Relaxed structures from a DFT study of interstitial B in LiTaO3 (R3c)

They can include metastable forms and reference structures, such as a clean host or a free molecule. Learned potentials proposed many of the starting structures, and made any amorphous part.

A periodic cell (BLi16O48Ta16, charge +3), relaxed in r2SCAN:
81
Lattice="5.1374 -8.8982 0 -5.1374 -8.8982 0 -5.1374 -2.9661 -9.201" pbc="T T T"
Li -5.093 -11.916 -9.148
Li -2.556 -7.451 -9.125
Ta -5.175 -14.809 -8.467
Ta -7.577 -10.362 -8.542
Ta -5.125 -6.016 -8.523
Ta -2.603 -10.395 -8.439
Li -5.205 -17.698 -8.16
O -4.13 -16.149 -7.527
O -6.785 -15.055 -7.462
O -1.645 -14.962 -7.454
O -4.527 -13.281 -7.505
O -6.744 -11.7 -7.457
O -4.225 -10.601 -7.461
O -1.925 -8.852 -7.498
O -7.054 -8.835 -7.523
O -4.155 -7.25 -7.465
O -4.435 -4.425 -7.537
O -1.554 -11.693 -7.416
O -4.191 -19.256 -7.252
Li -2.675 -13.291 -6.893
Li -5.129 -8.909 -6.823
Li -2.517 -4.486 -6.843
Ta -2.522 -16.201 -6.269
Ta -0.027 -12.182 -6.235
Ta -5.171 -11.88 -6.15
Ta -2.538 -7.447 -6.133
B 0.729 -9.767 -6.03
O -3.632 -17.781 -5.341
O -0.392 -10.26 -5.329
O -3.261 -14.836 -5.161
O -1.021 -13.297 -5.154
O -6.162 -13.199 -5.177
O -3.491 -12.117 -5.201
O -5.79 -10.355 -5.169
O -3.583 -8.757 -5.191
O -6.126 -7.662 -5.193
O -3.222 -5.908 -5.183
O -3.538 -3.202 -5.194
O -0.946 -7.624 -5.081
Li -5.173 -14.823 -4.65
Li -2.587 -10.406 -4.68
Li -5.123 -6.044 -4.568
Li -2.501 -1.583 -4.408
Ta -5.166 -8.931 -3.871
Ta -2.588 -4.482 -3.861
Ta -2.634 -13.346 -3.826
Ta -0.069 -8.815 -3.706
O -1.66 -18.023 -2.884
O -1.638 -14.683 -2.856
O 0.895 -13.552 -2.875
O -4.267 -13.521 -2.852
O -1.943 -11.812 -2.917
O 0.971 -10.186 -2.882
O -4.526 -7.368 -2.916
O -1.588 -5.784 -2.853
O -1.968 -2.923 -2.907
O -4.159 -10.209 -2.85
O -1.688 -9.09 -2.844
O 0.702 -7.348 -2.845
Li -0.01 -11.838 -2.264
Li -2.639 -7.399 -2.329
Li -0.07 -2.913 -2.343
Li 2.583 -7.456 -2.201
Ta -0.046 -14.834 -1.652
Ta 0.009 -5.886 -1.562
Ta -2.62 -10.407 -1.532
Ta 2.548 -10.409 -1.545
O -3.584 -11.766 -0.59
O 1.53 -11.708 -0.6
O -0.954 -10.606 -0.598
O 1.95 -8.853 -0.571
O -0.99 -7.285 -0.589
O -0.932 -1.727 -0.6
O -1.003 -16.122 -0.534
O -0.639 -13.365 -0.523
O -3.245 -8.883 -0.524
O -3.588 -6.194 -0.519
O 1.601 -6.135 -0.541
O -0.717 -4.431 -0.543
Li -5.192 -8.923 -0.293
Li 2.46 -13.37 -0.06

A periodic cell (BLi16O48Ta16, charge +1), relaxed in r2SCAN:
81
Lattice="5.1374 -8.8982 0 -5.1374 -8.8982 0 -5.1374 -2.9661 -9.201" pbc="T T T"
Li -2.571 -7.414 -9.171
Ta -5.229 -14.909 -8.475
Ta -7.71 -10.382 -8.524
Ta -2.587 -10.27 -8.48
Ta -5.038 -5.974 -8.478
O -1.725 -14.918 -7.705
O -4.362 -13.297 -7.687
O -1.624 -11.823 -7.686
O -4.224 -19.521 -7.571
O -6.668 -11.693 -7.57
O -7.083 -8.819 -7.579
O -4.204 -16.16 -7.462
O -6.836 -15.018 -7.471
O -4.185 -10.528 -7.465
O -1.882 -8.825 -7.47
O -4.13 -7.303 -7.471
O -4.452 -4.457 -7.47
Li -2.565 -4.411 -6.85
Li -5.17 -8.914 -6.847
Li 0.027 -8.925 -6.843
Li -2.569 -13.352 -6.604
Ta -2.585 -16.292 -6.228
Ta -5.098 -11.874 -6.237
Ta -0.025 -11.902 -6.234
Ta -2.57 -7.417 -6.113
O -3.564 -17.613 -5.29
O -3.195 -14.76 -5.253
O -6.144 -13.166 -5.258
O -5.755 -10.354 -5.293
O -0.624 -10.341 -5.266
O -6.071 -7.629 -5.264
O -3.521 -3.188 -5.285
O -1.029 -13.193 -5.249
O -3.474 -12.096 -5.248
O -3.569 -8.75 -5.18
O -0.915 -7.616 -5.177
O -3.225 -5.889 -5.173
Li -7.7 -10.389 -4.982
Li -5.136 -14.813 -4.59
Li -0.017 -14.843 -4.588
Li -2.548 -10.396 -4.592
Ta -5.161 -8.939 -3.903
Ta 0.035 -8.908 -3.898
Ta -2.588 -4.413 -3.902
Ta -2.572 -13.349 -3.848
O -1.714 -18.173 -3.045
O 1.176 -10.197 -3.033
O -2.032 -2.783 -3.035
O -1.598 -14.7 -2.923
O 0.902 -13.556 -2.929
O -4.228 -13.513 -2.929
O -1.881 -11.826 -2.93
O -4.126 -10.236 -2.931
O -1.585 -9.149 -2.918
O -4.562 -7.403 -2.92
O 0.654 -7.352 -2.94
O -1.563 -5.7 -2.918
B 2.569 -10.382 -2.539
Li -2.571 -7.421 -2.302
Li 0.15 -11.795 -2.244
Li 2.56 -7.583 -2.248
Li -0.142 -2.877 -2.244
Ta -0.025 -14.839 -1.614
Ta -2.556 -10.409 -1.608
Ta 0.007 -5.915 -1.613
O -3.173 -8.856 -0.659
O -1.013 -7.222 -0.654
O -3.517 -6.165 -0.65
O -1.036 -16.154 -0.637
O -0.701 -13.337 -0.589
O 1.501 -11.908 -0.57
O -3.515 -11.74 -0.591
O -0.917 -10.616 -0.625
O 1.771 -8.704 -0.564
O 1.644 -6.073 -0.588
O -0.624 -4.376 -0.643
O -0.711 -1.632 -0.57
Ta 2.568 -10.383 -0.222
Li -0.108 -8.872 -0.027
Li -5.058 -8.823 -0.031
Li -2.538 -4.552 -0.035

A periodic cell (BLi16O48Ta16, charge -1), relaxed in r2SCAN:
81
Lattice="5.1374 -8.8982 0 -5.1374 -8.8982 0 -5.1374 -2.9661 -9.201" pbc="T T T"
Li -7.675 -7.415 -9.163
Li 0.031 -11.886 -9.034
Ta -5.138 -14.825 -8.498
Ta -7.705 -10.368 -8.484
Ta -2.546 -10.405 -8.458
Ta -5.151 -5.905 -8.437
O -6.783 -15.03 -7.56
O -1.706 -15.03 -7.553
O -7.052 -8.801 -7.562
O -4.17 -16.164 -7.529
O -4.464 -13.299 -7.529
O -6.642 -11.666 -7.523
O -1.584 -11.694 -7.453
O -4.195 -10.551 -7.486
O -1.904 -8.827 -7.547
O -4.163 -7.238 -7.465
O -4.532 -4.368 -7.493
O -4.141 -19.431 -7.435
Li -7.744 -13.296 -6.972
Li -2.555 -13.385 -6.875
Li -5.176 -8.859 -6.875
Li 0.006 -8.928 -6.85
Ta -2.592 -16.306 -6.197
Ta -5.049 -11.854 -6.202
Ta -2.532 -7.436 -6.203
Ta 0.027 -11.845 -6.054
O -0.858 -13.612 -5.317
O -3.386 -12.073 -5.253
O -0.705 -10.183 -5.298
O -6.071 -7.683 -5.261
O -3.132 -5.864 -5.276
O -3.274 -3.145 -5.348
O -3.576 -17.623 -5.202
O -3.211 -14.784 -5.25
O -6.015 -13.214 -5.191
O -5.729 -10.365 -5.189
O -3.552 -8.71 -5.185
O -0.904 -7.545 -5.212
Li -4.947 -6.21 -4.713
Li -7.685 -10.347 -4.621
Li -5.025 -14.841 -4.523
Li -2.544 -10.364 -4.522
B -0.293 -12.858 -4.142
Ta -2.44 -4.409 -4.011
Ta -2.439 -13.365 -3.897
Ta -5.164 -8.9 -3.869
Ta -0.035 -8.888 -3.895
O 0.741 -13.463 -3.284
O -4.497 -7.303 -2.985
O -1.685 -17.979 -2.929
O -4.21 -13.55 -2.856
O 0.968 -10.186 -2.898
O -1.676 -9.078 -2.907
O 0.598 -7.345 -2.926
O -1.631 -5.715 -2.879
O -1.941 -2.903 -2.924
O -1.665 -14.786 -2.832
O -2.227 -11.728 -2.753
O -4.231 -10.137 -2.811
Li 2.466 -7.453 -2.269
Li -0.162 -11.716 -2.216
Li -2.56 -7.366 -2.223
Li 0.047 -2.977 -2.221
Ta -0.06 -14.87 -1.599
Ta 2.568 -10.384 -1.587
Ta 0.035 -5.867 -1.594
Ta -2.6 -10.346 -1.538
O -0.629 -13.257 -0.705
O -3.52 -6.079 -0.672
O -0.948 -16.158 -0.563
O 1.562 -11.704 -0.637
O -0.917 -10.541 -0.592
O -3.276 -8.769 -0.586
O 1.939 -8.83 -0.613
O -1.016 -7.219 -0.632
O 1.645 -6.147 -0.587
O -0.635 -4.359 -0.604
O -0.95 -1.663 -0.598
O -3.582 -11.629 -0.481
Li -2.579 -13.325 -0.03
Li -0.028 -8.841 -0.013

A periodic cell (BLi16O48Ta16, atomic moments summing to 0.8 μB), relaxed in r2SCAN:
81
Lattice="5.1374 -8.8982 0 -5.1374 -8.8982 0 -5.1374 -2.9661 -9.201" pbc="T T T"
Li -7.692 -7.408 -9.175
Li 0.017 -11.897 -9.064
Ta -5.142 -14.833 -8.486
Ta -7.705 -10.369 -8.48
Ta -2.554 -10.395 -8.462
Ta -5.155 -5.906 -8.441
O -6.791 -15.021 -7.554
O -7.057 -8.808 -7.554
O -4.162 -16.159 -7.521
O -1.693 -15.022 -7.531
O -4.47 -13.29 -7.539
O -6.651 -11.673 -7.519
O -1.586 -11.684 -7.452
O -4.203 -10.546 -7.488
O -1.915 -8.82 -7.549
O -4.162 -7.228 -7.469
O -4.55 -4.364 -7.493
O -4.148 -19.422 -7.432
Li -7.759 -13.311 -6.976
Li -2.575 -13.37 -6.9
Li -5.165 -8.849 -6.871
Li -0.005 -8.899 -6.846
Ta -2.587 -16.314 -6.194
Ta -5.057 -11.846 -6.22
Ta -2.54 -7.429 -6.201
Ta 0.033 -11.8 -6.084
O -3.255 -3.151 -5.366
O -3.39 -12.085 -5.262
O -0.715 -10.185 -5.296
O -6.076 -7.694 -5.251
O -3.147 -5.858 -5.261
O -3.581 -17.623 -5.201
O -3.222 -14.791 -5.225
O -0.854 -13.582 -5.2
O -5.998 -13.223 -5.186
O -5.728 -10.37 -5.187
O -3.56 -8.702 -5.19
O -0.909 -7.554 -5.218
Li -4.958 -6.238 -4.713
Li -2.554 -19.245 -4.602
Li -5.06 -14.873 -4.535
Li -2.556 -10.36 -4.531
B -0.154 -12.834 -4.193
Ta -2.412 -4.4 -4.028
Ta -2.566 -13.379 -3.867
Ta -5.158 -8.916 -3.871
Ta -0.034 -8.882 -3.889
O 0.724 -13.421 -3.236
O -4.515 -7.303 -2.982
O -1.67 -17.981 -2.919
O -4.243 -13.542 -2.887
O -4.191 -10.176 -2.851
O 0.978 -10.174 -2.897
O -1.676 -9.08 -2.905
O 0.596 -7.332 -2.932
O -1.635 -5.715 -2.876
O -1.944 -2.897 -2.927
O -1.656 -14.714 -2.817
O -2.1 -11.757 -2.82
Li -2.583 -7.371 -2.256
Li 2.475 -7.442 -2.277
Li 0.009 -2.961 -2.205
Li -0.083 -11.696 -2.145
Ta -0.054 -14.872 -1.587
Ta 2.567 -10.378 -1.583
Ta -0.004 -5.899 -1.567
Ta -2.59 -10.356 -1.549
O -0.616 -13.267 -0.676
O -3.51 -6.102 -0.669
O -0.956 -16.161 -0.569
O 1.557 -11.698 -0.637
O -0.916 -10.558 -0.61
O -3.257 -8.802 -0.584
O 1.939 -8.828 -0.608
O -1.009 -7.239 -0.622
O 1.636 -6.14 -0.601
O -0.642 -4.368 -0.604
O -0.943 -1.671 -0.606
O -3.584 -11.652 -0.532
Li -2.575 -13.33 -0.014
Li -0.011 -8.877 -0.025

A periodic cell (BLi16O48Ta16, charge +2, atomic moments summing to 0.8 μB), relaxed in r2SCAN:
81
Lattice="5.1374 -8.8982 0 -5.1374 -8.8982 0 -5.1374 -2.9661 -9.201" pbc="T T T"
Li -7.681 -16.274 -9.16
Li -2.615 -16.313 -9.154
Li -5.115 -11.908 -9.156
Ta -7.642 -10.356 -8.537
Ta -2.639 -10.334 -8.534
Ta -5.144 -6.005 -8.528
Ta -5.142 -14.832 -8.436
O -4.224 -19.33 -7.572
O -4.345 -4.482 -7.555
O -4.1 -16.11 -7.467
O -6.772 -15.09 -7.473
O -1.599 -14.991 -7.467
O -4.552 -13.284 -7.475
O -1.715 -11.788 -7.546
O -6.77 -11.682 -7.465
O -4.259 -10.589 -7.516
O -1.91 -8.913 -7.478
O -7.045 -8.812 -7.519
O -4.118 -7.295 -7.517
Li -5.129 -17.655 -6.897
Li -7.59 -13.428 -6.89
Li -2.699 -13.416 -6.898
Li -5.142 -8.901 -6.853
Ta -0.008 -11.868 -6.773
Ta -2.522 -16.333 -6.171
Ta -5.156 -11.821 -6.165
Ta -2.603 -7.453 -6.169
O -3.557 -17.615 -5.184
O -3.124 -14.718 -5.229
O -6.235 -13.143 -5.22
O -3.526 -12.066 -5.176
O -5.822 -10.309 -5.199
O -3.572 -8.78 -5.194
O -0.918 -7.73 -5.224
O -6.028 -7.596 -5.187
O -3.197 -5.906 -5.189
O -0.817 -12.996 -4.993
O 1.368 -12.007 -4.993
O -0.567 -10.602 -5.01
Li -5.14 -14.833 -4.751
B -0.011 -11.866 -4.626
Li 0.013 -14.825 -4.534
Li -2.571 -10.397 -4.537
Li 2.556 -10.373 -4.534
Ta -5.14 -8.9 -3.882
Ta -2.616 -13.349 -3.839
Ta 0.023 -8.86 -3.833
Ta -2.555 -4.488 -3.833
O -1.613 -18.011 -2.853
O -1.579 -14.648 -2.89
O 0.924 -13.552 -2.866
O -4.245 -13.525 -2.879
O -1.92 -11.815 -2.877
O -4.144 -10.187 -2.855
O 1 -10.217 -2.867
O -1.623 -9.104 -2.9
O -4.517 -7.387 -2.861
O 0.686 -7.346 -2.897
O -1.577 -5.818 -2.886
O -1.935 -2.934 -2.903
Li -2.518 -16.326 -2.297
Li -5.151 -11.813 -2.298
Li -2.608 -7.458 -2.298
Li -0.003 -11.868 -2.033
Ta -0.006 -14.809 -1.554
Ta -2.543 -10.401 -1.564
Ta 2.546 -10.401 -1.557
Ta -0.007 -5.928 -1.59
Li -5.135 -8.902 -0.874
O -1.03 -16.151 -0.618
O -0.646 -13.287 -0.579
O -3.56 -11.718 -0.615
O 1.557 -11.711 -0.572
O -0.913 -10.592 -0.575
O 1.908 -8.852 -0.619
O -3.187 -8.828 -0.63
O -0.963 -7.269 -0.589
O -3.483 -6.116 -0.615
O 1.634 -6.101 -0.59
O -0.675 -4.418 -0.602
O -0.917 -1.712 -0.611

A periodic cell (BLi16O48Ta16, charge +3), relaxed in r2SCAN:
81
Lattice="5.1374 -8.8982 0 -5.1374 -8.8982 0 -5.1374 -2.9661 -9.201" pbc="T T T"
Li -2.561 -7.416 -9.19
Li -5.086 -11.91 -9.147
Ta -5.167 -6.013 -8.551
Ta -5.154 -14.814 -8.459
Ta -7.625 -10.367 -8.533
Ta -2.571 -10.374 -8.461
O -4.116 -7.263 -7.552
O -4.202 -19.362 -7.499
O -4.096 -16.133 -7.536
O -6.765 -15.051 -7.479
O -1.6 -15.006 -7.452
O -4.511 -13.276 -7.524
O -6.723 -11.687 -7.5
O -1.514 -11.706 -7.496
O -4.197 -10.601 -7.483
O -1.915 -8.859 -7.513
O -7.016 -8.85 -7.514
O -4.406 -4.451 -7.538
Li -2.606 -13.319 -7.053
Li -5.16 -17.644 -6.951
Li -5.077 -8.923 -6.851
Li -7.593 -13.398 -6.812
Ta 0.222 -11.89 -6.507
Ta -2.553 -16.395 -6.23
Ta -5.148 -11.855 -6.156
Ta -2.608 -7.421 -6.193
O -3.653 -8.711 -5.25
O -3.469 -3.182 -5.258
O -3.618 -17.668 -5.241
O -3.283 -14.825 -5.224
O -6.145 -13.198 -5.223
O -3.503 -12.096 -5.165
O -5.794 -10.329 -5.201
O -0.949 -7.755 -5.223
O -6.104 -7.591 -5.174
O -3.195 -5.892 -5.205
O -0.945 -12.938 -5.019
O -0.705 -10.608 -4.976
Li -0.193 -6.005 -4.699
Li 2.562 -10.406 -4.557
Li -2.822 -10.248 -4.584
Li -5.098 -5.936 -4.502
B -1.069 -11.737 -4.296
Ta -2.786 -13.575 -3.926
Ta -5.186 -8.87 -3.872
Ta -2.571 -4.432 -3.868
Ta 0.035 -8.84 -3.824
O -1.746 -11.816 -3.11
O -4.086 -10.193 -2.953
O -1.651 -17.993 -2.879
O -1.608 -14.65 -2.911
O 0.918 -13.54 -2.911
O 1.001 -10.22 -2.895
O -1.627 -9.092 -2.889
O -4.517 -7.346 -2.919
O 0.68 -7.333 -2.905
O -1.545 -5.773 -2.926
O -1.923 -2.908 -2.921
O -4.267 -13.49 -2.825
Li -2.601 -7.371 -2.402
Li -5.143 -11.765 -2.323
Li 2.603 -7.431 -2.178
Li 0.116 -11.882 -2.04
Ta 0 -14.815 -1.567
Ta 2.553 -10.386 -1.574
Ta -2.584 -10.319 -1.56
Ta -0.026 -5.946 -1.554
O -3.571 -11.718 -0.689
O -1.025 -16.134 -0.63
O -0.638 -13.286 -0.615
O 1.552 -11.7 -0.609
O -0.936 -10.61 -0.631
O -3.246 -8.867 -0.573
O 1.948 -8.859 -0.586
O -0.997 -7.309 -0.618
O -3.488 -6.153 -0.617
O 1.612 -6.15 -0.588
O -0.712 -4.444 -0.567
O -0.915 -1.714 -0.618
Li -5.21 -8.895 -0.313
Li 2.478 -13.339 -0.031

A periodic cell (BLi16O48Ta16, charge -1), relaxed in r2SCAN:
81
Lattice="5.1374 -8.8982 0 -5.1374 -8.8982 0 -5.1374 -2.9661 -9.201" pbc="T T T"
Li -5.055 -11.92 -9.108
Li -2.737 -7.364 -9.112
Ta -5.245 -14.955 -8.752
B -4.352 -17.039 -8.736
Ta -2.543 -10.401 -8.484
Ta -5.124 -5.888 -8.453
Ta -7.621 -10.421 -8.397
O -4.049 -16.353 -7.554
O -4.187 -19.467 -7.484
O -6.789 -15.144 -7.534
O -1.653 -15.048 -7.535
O -4.59 -13.407 -7.524
O -6.746 -11.795 -7.461
O -1.555 -11.733 -7.484
O -4.24 -10.664 -7.542
O -4.141 -7.229 -7.493
O -4.445 -4.392 -7.471
O -6.962 -8.933 -7.368
O -1.977 -8.913 -7.42
Li -2.682 -13.401 -6.959
Li -5.054 -9.001 -6.764
Li -2.515 -4.522 -6.81
Li -0.105 -9.004 -6.701
Ta -5.11 -11.945 -6.206
Ta 0.01 -11.88 -6.163
Ta -2.553 -7.39 -6.162
Ta -2.485 -16.339 -6.138
O -3.449 -12.121 -5.289
O -3.534 -17.616 -5.157
O -3.195 -14.793 -5.246
O -6.146 -13.21 -5.162
O -5.697 -10.367 -5.206
O -0.616 -10.313 -5.206
O -3.557 -8.717 -5.166
O -6 -7.57 -5.178
O -0.889 -7.608 -5.211
O -3.207 -5.872 -5.168
O -3.494 -3.157 -5.154
O -0.942 -13.182 -5.144
Li -5.132 -14.818 -4.597
Li -7.602 -10.375 -4.581
Li -2.578 -10.414 -4.622
Li 0.015 -14.814 -4.345
Ta -2.581 -13.338 -3.887
Ta 0.016 -8.874 -3.853
Ta -5.097 -8.817 -3.814
Ta -2.568 -4.429 -3.829
O -2.017 -11.691 -3.057
O -1.657 -17.963 -2.939
O -1.624 -14.645 -2.905
O -4.232 -13.54 -2.92
O 0.995 -10.215 -2.907
O -1.641 -9.03 -2.904
O 0.664 -7.341 -2.89
O -1.873 -2.886 -2.905
O 0.963 -13.489 -2.788
O -4.16 -10.172 -2.849
O -4.534 -7.312 -2.815
O -1.592 -5.766 -2.845
Li -0.094 -11.807 -2.51
Li -5.117 -11.844 -2.271
Li -2.625 -7.399 -2.258
Li -2.495 -16.289 -2.23
Ta -2.571 -10.333 -1.589
Ta 2.595 -10.332 -1.599
Ta 0.016 -5.929 -1.567
Ta -0.159 -14.527 -1.372
O -1.181 -12.949 -0.994
O -0.91 -10.487 -0.655
O -1.067 -16.133 -0.58
O -3.584 -11.607 -0.58
O 1.614 -11.594 -0.585
O -3.189 -8.756 -0.631
O 1.915 -8.813 -0.642
O -0.994 -7.22 -0.559
O 1.615 -6.108 -0.552
O -0.573 -4.342 -0.633
O -0.924 -1.636 -0.574
O -3.405 -5.936 -0.331
Li -2.388 -4.213 -0.178
Li 0.028 -17.692 -0.021

A periodic cell (BLi16O48Ta16, atomic moments summing to 0.7 μB), relaxed in r2SCAN:
81
Lattice="5.1374 -8.8982 0 -5.1374 -8.8982 0 -5.1374 -2.9661 -9.201" pbc="T T T"
Li -5.055 -11.892 -9.115
Li -2.732 -7.364 -9.13
B -4.323 -17.033 -8.739
Ta -5.265 -14.895 -8.732
Ta -2.547 -10.395 -8.464
Ta -7.624 -10.435 -8.389
Ta -5.12 -5.889 -8.447
O -4.072 -16.364 -7.566
O -4.191 -19.457 -7.487
O -6.775 -15.137 -7.539
O -1.66 -15.066 -7.541
O -4.587 -13.397 -7.544
O -6.739 -11.794 -7.46
O -1.55 -11.721 -7.487
O -4.234 -10.652 -7.536
O -4.13 -7.229 -7.49
O -4.449 -4.386 -7.47
O -6.976 -8.93 -7.382
O -1.954 -8.901 -7.425
Li -2.674 -13.4 -6.963
Li -5.064 -8.986 -6.778
Li -2.527 -4.522 -6.811
Li -0.102 -9.01 -6.662
Ta -5.117 -11.93 -6.188
Ta 0.012 -11.88 -6.155
Ta -2.558 -7.407 -6.151
Ta -2.475 -16.341 -6.127
O -3.194 -14.79 -5.253
O -3.45 -12.115 -5.294
O -3.539 -17.608 -5.164
O -6.139 -13.21 -5.162
O -5.707 -10.363 -5.204
O -0.611 -10.315 -5.198
O -3.558 -8.718 -5.158
O -6.001 -7.575 -5.173
O -0.892 -7.61 -5.207
O -3.198 -5.872 -5.179
O -3.488 -3.158 -5.155
O -0.945 -13.182 -5.147
Li -5.114 -14.824 -4.597
Li -7.622 -10.374 -4.581
Li -2.568 -10.409 -4.618
Li 0.018 -14.816 -4.383
Ta -2.589 -13.326 -3.893
Ta 0.009 -8.874 -3.844
Ta -5.102 -8.826 -3.806
Ta -2.559 -4.437 -3.835
O -2.022 -11.69 -3.054
O -1.66 -17.98 -2.928
O -1.619 -14.642 -2.909
O -4.229 -13.544 -2.926
O 0.992 -10.21 -2.895
O -1.647 -9.033 -2.904
O 0.667 -7.345 -2.887
O -1.893 -2.904 -2.887
O 0.948 -13.516 -2.812
O -4.168 -10.179 -2.844
O -4.544 -7.314 -2.813
O -1.592 -5.766 -2.842
Li -0.094 -11.81 -2.527
Li -2.62 -7.397 -2.263
Li 0.015 -2.96 -2.26
Li -2.511 -16.294 -2.235
Ta -2.584 -10.328 -1.591
Ta 2.59 -10.342 -1.591
Ta 0.021 -5.934 -1.565
Ta -0.166 -14.553 -1.43
O -1.154 -12.947 -0.994
O -1.041 -16.1 -0.578
O 1.592 -11.652 -0.605
O -3.577 -11.599 -0.569
O -0.914 -10.468 -0.645
O 1.933 -8.826 -0.625
O -3.196 -8.749 -0.633
O -1.002 -7.211 -0.554
O 1.627 -6.123 -0.557
O -0.548 -4.341 -0.632
O -0.938 -1.649 -0.565
O -3.426 -5.919 -0.342
Li -2.343 -4.215 -0.166
Li 0.022 -17.7 -0.016

A periodic cell (BLi38O114Ta38, charge +3), relaxed in r2SCAN:
191
Lattice="7.706 10.3812 4.6005 12.8434 -1.483 -4.6005 -5.1374 11.8642 -4.6005" pbc="T T T"
O 8.422 8.912 -7.576
O 6.178 10.544 -7.476
O 8.676 11.909 -7.304
Li 5.051 8.874 -6.885
Li 10.35 8.891 -6.883
Ta 7.695 10.07 -6.28
Ta 10.347 14.953 -6.319
Ta 10.267 5.938 -6.199
Ta 2.568 10.363 -6.186
B 8.458 12.483 -6.081
O 7.35 11.997 -5.384
O 9.242 13.363 -5.386
O 12.225 2.948 -5.157
O 9.278 4.599 -5.22
O 6.788 5.716 -5.225
O 11.918 5.706 -5.232
O 9.617 7.446 -5.221
O 4.487 7.466 -5.207
O 6.715 8.964 -5.196
O 1.562 9.057 -5.215
O 11.826 9.059 -5.23
O 4.237 10.15 -5.247
O -0.924 10.18 -5.209
O 9.334 10.154 -5.249
O 1.942 11.909 -5.225
O 12.2 11.912 -5.216
O 4.162 13.494 -5.217
O 11.87 14.604 -5.227
O 9.606 16.318 -5.211
O 11.821 17.94 -5.233
O 6.799 14.637 -5.139
Li 10.274 2.95 -4.575
Li 2.553 7.41 -4.56
Li 12.83 7.428 -4.567
Li 0.062 11.825 -4.574
Li 5.075 11.829 -4.565
Li 12.788 16.284 -4.55
Li 7.697 16.355 -4.566
Li 7.712 7.336 -4.502
Li 10.367 11.779 -4.437
Ta -2.404 13.379 -3.995
Ta 15.372 17.692 -3.965
Ta 10.265 -0.005 -3.885
Ta 7.76 4.429 -3.894
Ta 12.834 4.496 -3.881
Ta 0.007 8.908 -3.865
Ta 10.274 8.893 -3.893
Ta 2.568 13.327 -3.895
Ta 12.833 13.35 -3.87
Ta 10.257 17.782 -3.879
Ta 5.088 8.888 -3.843
Ta 7.667 13.436 -3.75
Li 12.788 1.599 -3.606
O 13.859 3.127 -2.963
O 5.786 10.459 -2.974
O -1.89 14.908 -2.964
O 8.645 -0.215 -2.908
O 5.783 1.543 -2.926
O 10.932 1.532 -2.937
O 3.567 3.136 -2.904
O 8.725 3.127 -2.904
O 11.212 4.238 -2.901
O 6.064 4.264 -2.929
O 3.215 5.996 -2.921
O 8.341 5.986 -2.931
O 13.491 5.997 -2.918
O 1.007 7.584 -2.916
O 6.118 7.587 -2.897
O 11.271 7.578 -2.925
O -1.647 8.685 -2.912
O 3.465 8.721 -2.9
O 8.615 8.691 -2.923
O 13.748 8.705 -2.91
O 0.637 10.443 -2.923
O 10.892 10.438 -2.94
O 16.046 10.429 -2.921
O -1.583 12.042 -2.911
O 3.57 12.017 -2.921
O 13.839 12.034 -2.91
O 8.692 12.051 -2.925
O 0.922 13.136 -2.93
O 11.179 13.132 -2.929
O 16.332 13.134 -2.92
O 6.039 13.155 -2.914
O 3.214 14.873 -2.926
O 8.425 14.892 -2.885
O 13.474 14.891 -2.931
O 0.988 16.47 -2.922
O 6.154 16.47 -2.913
O 11.286 16.486 -2.924
O 16.415 16.459 -2.937
O 3.48 17.582 -2.923
O 8.615 17.588 -2.915
O 13.776 17.61 -2.913
O 10.899 19.324 -2.933
Li 7.729 1.475 -2.269
Li 0.006 5.961 -2.278
Li 5.129 5.968 -2.305
Li 15.394 6.018 -2.268
Li 7.7 10.399 -2.296
Li 12.822 10.391 -2.259
Li 15.395 14.813 -2.264
Li 7.695 19.292 -2.275
Li 10.273 5.919 -2.248
Li 2.537 10.392 -2.245
Li 0.007 14.821 -2.247
Li 5.125 14.846 -2.245
Li 10.324 14.844 -2.24
Ta -0.011 2.971 -1.686
Ta 5.203 3.035 -1.64
Ta 10.328 2.95 -1.559
Ta 2.556 7.416 -1.56
Ta 7.731 7.44 -1.597
Ta 12.825 7.427 -1.565
Ta 17.963 7.393 -1.585
Ta 5.101 11.831 -1.554
Ta -0.001 11.874 -1.574
Ta 10.265 11.867 -1.56
Ta 15.406 11.853 -1.577
Ta 2.568 16.264 -1.617
Ta 12.859 16.327 -1.57
Ta 5.142 20.765 -1.568
Ta 7.699 16.351 -1.543
O 1.909 0.052 -0.566
O 4.179 1.642 -0.629
O 1.589 2.737 -0.565
O 6.802 2.762 -0.631
O 4.49 4.498 -0.623
O 9.655 4.484 -0.616
O 1.555 6.091 -0.63
O 6.716 6.081 -0.628
O 11.829 6.102 -0.613
O 4.215 7.207 -0.624
O 9.345 7.204 -0.612
O 14.483 7.191 -0.63
O 1.91 8.946 -0.605
O 7.048 8.938 -0.61
O 17.365 8.93 -0.598
O 12.188 8.952 -0.607
O 4.129 10.515 -0.613
O 9.26 10.536 -0.631
O 14.405 10.539 -0.612
O 19.592 10.577 -0.561
O 17.064 11.628 -0.62
O 1.648 11.654 -0.622
O 6.774 11.652 -0.635
O 11.913 11.655 -0.618
O 4.49 13.383 -0.626
O 9.629 13.399 -0.607
O 14.778 13.391 -0.615
O 1.545 14.988 -0.63
O 6.701 14.99 -0.628
O 11.836 14.996 -0.624
O 4.205 16.096 -0.626
O 9.347 16.123 -0.599
O 1.894 17.815 -0.622
O 7.045 17.86 -0.605
O 4.122 19.431 -0.637
O 1.641 20.528 -0.629
Li 2.548 4.454 -0.08
Li 7.755 4.435 0.004
Li 5.117 8.888 0.043
Li 10.271 8.899 0.045
Li 15.404 8.88 0.031
Li 2.561 13.344 0.042
Li 7.7 13.345 -0.038
Li 12.85 13.342 -0.016
Li 5.139 17.802 0.026
Ta 5.211 5.943 0.663
Ta 10.276 5.923 0.733
Ta 2.539 10.383 0.734
Ta 7.685 10.367 0.705
Ta 12.845 10.383 0.731
Ta 5.118 14.84 0.711
Ta 10.296 14.847 0.716
O 3.497 5.784 1.674
O 5.789 7.467 1.664
O 10.903 7.466 1.694
O 3.573 9.069 1.685
O 8.708 9.085 1.694
O 13.85 9.063 1.687
O 6.064 10.184 1.705
O 11.197 10.181 1.702
O 8.359 11.908 1.664
O 6.125 13.49 1.672
O 8.63 14.643 1.69
O 5.783 16.348 1.68
Li 10.284 11.862 2.209
Li 7.723 7.427 2.271
Li 5.102 11.851 2.326
Li 7.679 10.348 4.3
